Relaxed structures: La2PdCu3Al4

One point defect at a time was put into La2PdCu3Al4: Cu vacancy (4-fold site); La-on-Cu antisite (4-fold site); La-on-Pd antisite. The perfect cell has 40 atoms. Its lattice was held, and the atoms relaxed.

La2PdCu3Al4 (P-4m2), relaxed in r2SCAN:
{"group": "P-4m2", "cell": {"a": 4.312, "c": 10.192}, "sites": [["Al", "1c", 0.5, 0.5, 0.5], ["Al", "1d", 0, 0, 0.5], ["Al", "2g", 0, 0.5, 0.8751], ["Cu", "1b", 0.5, 0.5, 0], ["Cu", "2g", 0, 0.5, 0.629], ["La", "2g", 0, 0.5, 0.2495], ["Pd", "1a", 0, 0, 0]]}

La2PdCu3Al4 (P-4m2), relaxed in PBEsol:
{"group": "P-4m2", "cell": {"a": 4.29, "c": 10.032}, "sites": [["Al", "1c", 0.5, 0.5, 0.5], ["Al", "1d", 0, 0, 0.5], ["Al", "2g", 0, 0.5, 0.8728], ["Cu", "1b", 0.5, 0.5, 0], ["Cu", "2g", 0, 0.5, 0.6281], ["La", "2g", 0, 0.5, 0.2478], ["Pd", "1a", 0, 0, 0]]}

La2PdCu3Al4 (P-4m2), relaxed in r2SCAN+SOC:
{"group": "P-4m2", "cell": {"a": 4.311, "c": 10.195}, "sites": [["Al", "1c", 0.5, 0.5, 0.5], ["Al", "1d", 0, 0, 0.5], ["Al", "2g", 0, 0.5, 0.875], ["Cu", "1b", 0.5, 0.5, 0], ["Cu", "2g", 0, 0.5, 0.629], ["La", "2g", 0, 0.5, 0.2495], ["Pd", "1a", 0, 0, 0]]}

A neutral Cu vacancy (4-fold site) in La2PdCu3Al4 (P-4m2), 40-atom cell, relaxed in r2SCAN:
{"group": "I-4m2", "cell": {"a": 8.625, "c": 20.384}, "sites": [["Al", "2c", 0, 0.5, 0.25], ["Al", "2d", 0, 0.5, 0.75], ["Al", "4e", 0, 0, 0.2504], ["Al", "8h", 0.2449, 0.2551, 0.25], ["Al", "8i", 0, 0.2127, 0.0433], ["Al", "8i", 0, 0.2488, 0.568], ["Cu", "2b", 0, 0, 0.5], ["Cu", "4f", 0, 0.5, 0.5061], ["Cu", "8i", 0, 0.2474, 0.6882], ["Cu", "8i", 0, 0.2493, 0.1795], ["La", "8i", 0, 0.2511, 0.8709], ["La", "8i", 0, 0.2636, 0.3801], ["Pd", "8g", 0.2362, 0.2362, 0.5]]}

A neutral Cu vacancy (4-fold site) in La2PdCu3Al4 (P-4m2), 40-atom cell, relaxed in PBEsol:
{"group": "I-4m2", "cell": {"a": 8.579, "c": 20.064}, "sites": [["Al", "2c", 0, 0.5, 0.25], ["Al", "2d", 0, 0.5, 0.75], ["Al", "4e", 0, 0, 0.2495], ["Al", "8h", 0.244, 0.256, 0.25], ["Al", "8i", 0, 0.2105, 0.0455], ["Al", "8i", 0, 0.2487, 0.5692], ["Cu", "2b", 0, 0, 0.5], ["Cu", "4f", 0, 0.5, 0.5056], ["Cu", "8i", 0, 0.2473, 0.6893], ["Cu", "8i", 0, 0.2498, 0.1783], ["La", "8i", 0, 0.2527, 0.8716], ["La", "8i", 0, 0.2636, 0.3812], ["Pd", "8g", 0.2365, 0.2365, 0.5]]}

A neutral Cu vacancy (4-fold site) in La2PdCu3Al4 (P-4m2), 40-atom cell, relaxed in r2SCAN+SOC:
{"group": "I-4m2", "cell": {"a": 8.622, "c": 20.389}, "sites": [["Al", "2c", 0, 0.5, 0.25], ["Al", "2d", 0, 0.5, 0.75], ["Al", "4e", 0, 0, 0.2504], ["Al", "8h", 0.245, 0.255, 0.25], ["Al", "8i", 0, 0.2124, 0.0433], ["Al", "8i", 0, 0.2487, 0.5681], ["Cu", "2b", 0, 0, 0.5], ["Cu", "4f", 0, 0.5, 0.5061], ["Cu", "8i", 0, 0.2475, 0.6882], ["Cu", "8i", 0, 0.2493, 0.1797], ["La", "8i", 0, 0.2511, 0.871], ["La", "8i", 0, 0.2637, 0.3801], ["Pd", "8g", 0.2362, 0.2362, 0.5]]}

A neutral La-on-Cu antisite (4-fold site) in La2PdCu3Al4 (P-4m2), 40-atom cell, relaxed in r2SCAN:
{"group": "I-4m2", "cell": {"a": 8.625, "c": 20.384}, "sites": [["Al", "2c", 0, 0.5, 0.25], ["Al", "2d", 0, 0.5, 0.75], ["Al", "4e", 0, 0, 0.249], ["Al", "8h", 0.2498, 0.2502, 0.75], ["Al", "8i", 0, 0.2507, 0.561], ["Al", "8i", 0, 0.296, 0.0748], ["Cu", "2b", 0, 0, 0.5], ["Cu", "4f", 0, 0.5, 0.5051], ["Cu", "8i", 0, 0.2494, 0.1901], ["Cu", "8i", 0, 0.2509, 0.6862], ["La", "2a", 0, 0, 0], ["La", "8i", 0, 0.2319, 0.3737], ["La", "8i", 0, 0.2555, 0.8707], ["Pd", "8g", 0.247, 0.247, 0]]}

A neutral La-on-Cu antisite (4-fold site) in La2PdCu3Al4 (P-4m2), 40-atom cell, relaxed in PBEsol:
{"group": "I-4m2", "cell": {"a": 8.579, "c": 20.064}, "sites": [["Al", "2c", 0, 0.5, 0.25], ["Al", "2d", 0, 0.5, 0.75], ["Al", "4e", 0, 0, 0.2491], ["Al", "8h", 0.2497, 0.2503, 0.75], ["Al", "8i", 0, 0.2501, 0.562], ["Al", "8i", 0, 0.2959, 0.0749], ["Cu", "2b", 0, 0, 0.5], ["Cu", "4f", 0, 0.5, 0.506], ["Cu", "8i", 0, 0.2489, 0.1905], ["Cu", "8i", 0, 0.2507, 0.6862], ["La", "2a", 0, 0, 0], ["La", "8i", 0, 0.2321, 0.3742], ["La", "8i", 0, 0.255, 0.8712], ["Pd", "8g", 0.2459, 0.2459, 0]]}

A neutral La-on-Cu antisite (4-fold site) in La2PdCu3Al4 (P-4m2), 40-atom cell, relaxed in r2SCAN+SOC:
{"group": "I-4m2", "cell": {"a": 8.622, "c": 20.389}, "sites": [["Al", "2c", 0, 0.5, 0.25], ["Al", "2d", 0, 0.5, 0.75], ["Al", "4e", 0, 0, 0.249], ["Al", "8h", 0.2499, 0.2501, 0.75], ["Al", "8i", 0, 0.2507, 0.561], ["Al", "8i", 0, 0.296, 0.0748], ["Cu", "2b", 0, 0, 0.5], ["Cu", "4f", 0, 0.5, 0.5052], ["Cu", "8i", 0, 0.2494, 0.1901], ["Cu", "8i", 0, 0.2509, 0.6862], ["La", "2a", 0, 0, 0], ["La", "8i", 0, 0.2319, 0.3737], ["La", "8i", 0, 0.2556, 0.8707], ["Pd", "8g", 0.247, 0.247, 0]]}

A neutral La-on-Pd antisite in La2PdCu3Al4 (P-4m2), 40-atom cell, relaxed in r2SCAN:
{"group": "I-4m2", "cell": {"a": 8.625, "c": 20.384}, "sites": [["Al", "2c", 0, 0.5, 0.25], ["Al", "2d", 0, 0.5, 0.75], ["Al", "4e", 0, 0, 0.2502], ["Al", "8h", 0.2479, 0.2521, 0.25], ["Al", "8i", 0, 0.2521, 0.438], ["Al", "8i", 0, 0.2871, 0.924], ["Cu", "8g", 0.2494, 0.2494, 0.5], ["Cu", "8i", 0, 0.2497, 0.8083], ["Cu", "8i", 0, 0.2512, 0.3147], ["La", "2a", 0, 0, 0], ["La", "8i", 0, 0.2354, 0.6267], ["La", "8i", 0, 0.2521, 0.1285], ["Pd", "2b", 0, 0, 0.5], ["Pd", "4f", 0, 0.5, 0.0028]]}

A neutral La-on-Pd antisite in La2PdCu3Al4 (P-4m2), 40-atom cell, relaxed in PBEsol:
{"group": "I-4m2", "cell": {"a": 8.579, "c": 20.064}, "sites": [["Al", "2c", 0, 0.5, 0.25], ["Al", "2d", 0, 0.5, 0.75], ["Al", "4e", 0, 0, 0.2505], ["Al", "8h", 0.2478, 0.2522, 0.25], ["Al", "8i", 0, 0.2513, 0.437], ["Al", "8i", 0, 0.2862, 0.9239], ["Cu", "8g", 0.2494, 0.2494, 0], ["Cu", "8i", 0, 0.2492, 0.8079], ["Cu", "8i", 0, 0.2512, 0.3145], ["La", "2a", 0, 0, 0], ["La", "8i", 0, 0.236, 0.626], ["La", "8i", 0, 0.2516, 0.1281], ["Pd", "2b", 0, 0, 0.5], ["Pd", "4f", 0, 0.5, 0.0034]]}

A neutral La-on-Pd antisite in La2PdCu3Al4 (P-4m2), 40-atom cell, relaxed in r2SCAN+SOC:
{"group": "I-4m2", "cell": {"a": 8.622, "c": 20.389}, "sites": [["Al", "2c", 0, 0.5, 0.25], ["Al", "2d", 0, 0.5, 0.75], ["Al", "4e", 0, 0, 0.2502], ["Al", "8h", 0.248, 0.252, 0.25], ["Al", "8i", 0, 0.252, 0.438], ["Al", "8i", 0, 0.2872, 0.924], ["Cu", "8g", 0.2494, 0.2494, 0.5], ["Cu", "8i", 0, 0.2497, 0.8083], ["Cu", "8i", 0, 0.2511, 0.3147], ["La", "2a", 0, 0, 0], ["La", "8i", 0, 0.2354, 0.6267], ["La", "8i", 0, 0.2522, 0.1285], ["Pd", "2b", 0, 0, 0.5], ["Pd", "4f", 0, 0.5, 0.0028]]}
